Relaxed structures: Pb6CdSTe6

In Pb6CdSTe6, every Cd atom was replaced by Zn or Hg. Each began in the structure of Pb6CdSTe6, and the atoms and the lattice relaxed within its symmetry.

Pb6CdSTe6 (R3m), relaxed in HISS+SOC (doubtful: this method may have relaxed the cell to another structure than the given one):
{"group": "R3m", "cell": {"a": 4.481, "c": 79.214}, "sites": [["Cd", "3a", 0, 0, 0.4978], ["Pb", "3a", 0, 0, 0.0696], ["Pb", "3a", 0, 0, 0.2128], ["Pb", "3a", 0, 0, 0.3532], ["Pb", "3a", 0, 0, 0.6368], ["Pb", "3a", 0, 0, 0.7861], ["Pb", "3a", 0, 0, 0.9293], ["S", "3a", 0, 0, 0.2876], ["Te", "3a", 0, 0, 0.1488], ["Te", "3a", 0, 0, 0.4315], ["Te", "3a", 0, 0, 0.5746], ["Te", "3a", 0, 0, 0.7151], ["Te", "3a", 0, 0, 0.858], ["Te", "3a", 0, 0, 0.9987]]}

Pb6HgSTe6 (R3m), unstable to distortion according to a learned potential, relaxed in HISS+SOC (doubtful: this method may have relaxed the cell to another structure than the given one):
{"group": "R3m", "cell": {"a": 4.481, "c": 80.112}, "sites": [["Hg", "3a", 0, 0, 0.5035], ["Pb", "3a", 0, 0, 0.0712], ["Pb", "3a", 0, 0, 0.2141], ["Pb", "3a", 0, 0, 0.3634], ["Pb", "3a", 0, 0, 0.647], ["Pb", "3a", 0, 0, 0.7877], ["Pb", "3a", 0, 0, 0.9305], ["S", "3a", 0, 0, 0.7119], ["Te", "3a", 0, 0, 0.0008], ["Te", "3a", 0, 0, 0.1417], ["Te", "3a", 0, 0, 0.2844], ["Te", "3a", 0, 0, 0.4252], ["Te", "3a", 0, 0, 0.5679], ["Te", "3a", 0, 0, 0.8507]]}
